Relaxed structures: Si5GeSn4

The amount of P in Si5GeSn4 was varied, by putting it in place of one Si atom (site 4 of 5) in cells of 30 and 10 atoms. In each cell the atoms and the lattice relaxed.

Si5GeSn4 (R3m), relaxed in PBE (CP2K):
{"group": "R3m", "cell": {"a": 4.243, "c": 51.819}, "sites": [["Ge", "3a", 0, 0, 0.503], ["Si", "3a", 0, 0, 0.0545], ["Si", "3a", 0, 0, 0.1], ["Si", "3a", 0, 0, 0.2973], ["Si", "3a", 0, 0, 0.8503], ["Si", "3a", 0, 0, 0.8958], ["Sn", "3a", 0, 0, 0.2465], ["Sn", "3a", 0, 0, 0.4508], ["Sn", "3a", 0, 0, 0.6482], ["Sn", "3a", 0, 0, 0.7037]]}

P substituting for Si (site 4 of 5) in Si5GeSn4 (R3m), 6.67% P, relaxed in PBEsol (VASP):
30
Lattice="-6.2674 -3.6185 -0.0017 0.0009 -7.2385 -0.0008 2.0926 1.2082 16.9878" pbc="T T T"
Sn -4.18 -9.648 1.884
Sn -2.088 -6.036 1.885
Sn 0.004 -2.411 1.898
Si -4.174 -7.24 2.783
Si 0.001 -7.234 2.784
Si -2.092 -3.621 2.772
Si -4.169 -7.241 5.121
Si 0.002 -7.23 5.122
Si -2.094 -3.622 5.114
Sn -4.187 -4.83 6.009
Sn 0.001 -4.811 6.01
Sn -2.077 -1.213 6.01
Ge -4.178 -4.825 8.665
Ge 0.002 -4.82 8.665
Ge -2.084 -1.208 8.665
Si -4.176 -9.649 9.29
Si -2.087 -6.032 9.291
Si 0.003 -2.411 9.356
Si -4.175 -9.649 11.617
Si -2.086 -6.031 11.618
P 0.002 -2.412 11.668
Sn -4.156 -7.247 12.562
Sn 0.004 -7.216 12.562
Sn -2.107 -3.63 12.563
Si -4.192 -7.224 15.151
Si -2.07 -3.608 15.152
Si 0.005 -0.019 15.153
Sn -2.097 -8.436 16.045
Sn 0.004 -4.838 16.046
Sn -4.163 -4.817 16.055

P substituting for Si (site 4 of 5) in Si5GeSn4 (R3m), 6.67% P, relaxed in PBE (CP2K):
30
Lattice="-6.373 -3.6794 -0.0007 -0.0006 -7.3578 -0.0003 2.1257 1.2273 17.2489" pbc="T T T"
Sn -4.252 -9.809 1.929
Sn -2.125 -6.135 1.929
Sn 0.002 -2.451 1.938
Si -4.246 -7.36 2.834
Si -0.001 -7.355 2.834
Si -2.127 -3.681 2.826
Si -4.244 -7.361 5.188
Si 0 -7.352 5.188
Si -2.129 -3.682 5.183
Sn -4.257 -4.91 6.086
Sn -0.001 -4.894 6.086
Sn -2.115 -1.232 6.086
Ge -4.25 -4.906 8.798
Ge 0 -4.901 8.798
Ge -2.121 -1.228 8.798
Si -2.124 -6.132 9.454
Si -4.248 -2.452 9.454
Si 0.002 -2.451 9.513
Si -2.124 -6.131 11.797
Si -4.248 -2.452 11.797
P 0.001 -2.452 11.839
Sn -4.221 -7.372 12.754
Sn 0.001 -7.327 12.754
Sn -2.151 -3.694 12.754
Si -4.263 -7.347 15.385
Si -2.109 -3.67 15.385
Si 0.002 -0.018 15.385
Sn -2.134 -8.578 16.291
Sn -4.238 -4.899 16.298
Sn 0.001 -4.916 16.292

P substituting for Si (site 4 of 5) in Si5GeSn4 (R3m), 20% P, relaxed in PBEsol (VASP):
10
Lattice="2.1161 3.6651 0 -2.1161 3.6651 0 0 -2.4434 16.5455" pbc="T T T"
Sn 0 4.887 1.838
Si 0 0 2.703
Si 0 0 5.046
Sn 0 2.443 5.912
Ge 0 2.443 8.571
Si 0 4.887 9.104
P 0 4.887 11.374
Sn 0 0 12.087
Si 0 0 14.682
Sn 0 2.443 15.547

P substituting for Si (site 4 of 5) in Si5GeSn4 (R3m), 20% P, relaxed in PBE (CP2K):
10
Lattice="2.1497 3.7233 0 -2.1497 3.7233 0 0 -2.4822 16.8957" pbc="T T T"
Sn 0 4.964 1.893
Si 0 0 2.772
Si 0 0 5.131
Sn 0 2.482 6.011
Ge 0 2.482 8.724
Si 0 4.964 9.308
P 0 4.964 11.598
Sn 0 0 12.367
Si 0 0 15.007
Sn 0 2.482 15.893
